Relaxed structures: TaNi7

A uniaxial stress strained TaNi7 along [110]. Positive strain is tensile. The atoms and the rest of the lattice relaxed, so that the only stress is the imposed one.

TaNi7 (Fm-3m), -3% uniaxial strain along [110], spin-polarized, relaxed in PBEsol (VASP):
{"group": "Immm", "cell": {"a": 4.869, "b": 5.013, "c": 7.236}, "sites": [["Ni", "2b", 0, 0.5, 0.5], ["Ni", "2c", 0, 0, 0.5], ["Ni", "2d", 0, 0.5, 0], ["Ni", "8k", 0.25, 0.25, 0.25], ["Ta", "2a", 0, 0, 0]]}

TaNi7 (Fm-3m), -3% uniaxial strain along [110], spin-polarized, relaxed in r2SCAN (VASP) (doubtful):
{"group": "Immm", "cell": {"a": 4.893, "b": 5.038, "c": 7.271}, "sites": [["Ni", "2b", 0, 0.5, 0.5], ["Ni", "2c", 0, 0, 0.5], ["Ni", "2d", 0, 0.5, 0], ["Ni", "8k", 0.25, 0.25, 0.25], ["Ta", "2a", 0, 0, 0]]}

TaNi7 (Fm-3m), -1.5% uniaxial strain along [110], spin-polarized, relaxed in PBEsol (VASP):
{"group": "Immm", "cell": {"a": 4.944, "b": 5.016, "c": 7.168}, "sites": [["Ni", "2b", 0, 0.5, 0.5], ["Ni", "2c", 0, 0, 0.5], ["Ni", "2d", 0, 0.5, 0], ["Ni", "8k", 0.25, 0.25, 0.25], ["Ta", "2a", 0, 0, 0]]}

TaNi7 (Fm-3m), -1.5% uniaxial strain along [110], spin-polarized, relaxed in r2SCAN (VASP) (doubtful):
{"group": "Immm", "cell": {"a": 4.968, "b": 5.041, "c": 7.204}, "sites": [["Ni", "2b", 0, 0.5, 0.5], ["Ni", "2c", 0, 0, 0.5], ["Ni", "2d", 0, 0.5, 0], ["Ni", "8k", 0.25, 0.25, 0.25], ["Ta", "2a", 0, 0, 0]]}

TaNi7 (Fm-3m), +1.5% uniaxial strain along [110], spin-polarized, relaxed in PBEsol (VASP):
{"group": "Immm", "cell": {"a": 5.023, "b": 5.094, "c": 7.027}, "sites": [["Ni", "2b", 0, 0.5, 0.5], ["Ni", "2c", 0, 0, 0.5], ["Ni", "2d", 0, 0.5, 0], ["Ni", "8k", 0.25, 0.25, 0.25], ["Ta", "2a", 0, 0, 0]]}

TaNi7 (Fm-3m), +1.5% uniaxial strain along [110], spin-polarized, relaxed in r2SCAN (VASP) (doubtful):
{"group": "Immm", "cell": {"a": 5.048, "b": 5.12, "c": 7.06}, "sites": [["Ni", "2b", 0, 0.5, 0.5], ["Ni", "2c", 0, 0, 0.5], ["Ni", "2d", 0, 0.5, 0], ["Ni", "8k", 0.25, 0.25, 0.25], ["Ta", "2a", 0, 0, 0]]}

TaNi7 (Fm-3m), +3% uniaxial strain along [110], spin-polarized, relaxed in PBEsol (VASP):
{"group": "Immm", "cell": {"a": 5.027, "b": 5.17, "c": 6.953}, "sites": [["Ni", "2b", 0, 0.5, 0.5], ["Ni", "2c", 0, 0, 0.5], ["Ni", "2d", 0, 0.5, 0], ["Ni", "8k", 0.25, 0.25, 0.25], ["Ta", "2a", 0, 0, 0]]}

TaNi7 (Fm-3m), +3% uniaxial strain along [110], spin-polarized, relaxed in r2SCAN (VASP) (doubtful):
{"group": "Immm", "cell": {"a": 5.051, "b": 5.195, "c": 6.986}, "sites": [["Ni", "2b", 0, 0.5, 0.5], ["Ni", "2c", 0, 0, 0.5], ["Ni", "2d", 0, 0.5, 0], ["Ni", "8k", 0.25, 0.25, 0.25], ["Ta", "2a", 0, 0, 0]]}

TaNi7 (Fm-3m), +3% uniaxial strain along [110], other dimensions held, spin-polarized, relaxed in PBEsol (VASP):
{"group": "Immm", "cell": {"a": 5.019, "b": 5.17, "c": 7.098}, "sites": [["Ni", "2b", 0, 0.5, 0.5], ["Ni", "2c", 0, 0, 0.5], ["Ni", "2d", 0, 0.5, 0], ["Ni", "8k", 0.25, 0.25, 0.25], ["Ta", "2a", 0, 0, 0]]}

TaNi7 (Fm-3m), +3% uniaxial strain along [110], other dimensions held, spin-polarized, relaxed in r2SCAN (VASP) (doubtful):
{"group": "Immm", "cell": {"a": 5.044, "b": 5.195, "c": 7.133}, "sites": [["Ni", "2b", 0, 0.5, 0.5], ["Ni", "2c", 0, 0, 0.5], ["Ni", "2d", 0, 0.5, 0], ["Ni", "8k", 0.25, 0.25, 0.25], ["Ta", "2a", 0, 0, 0]]}
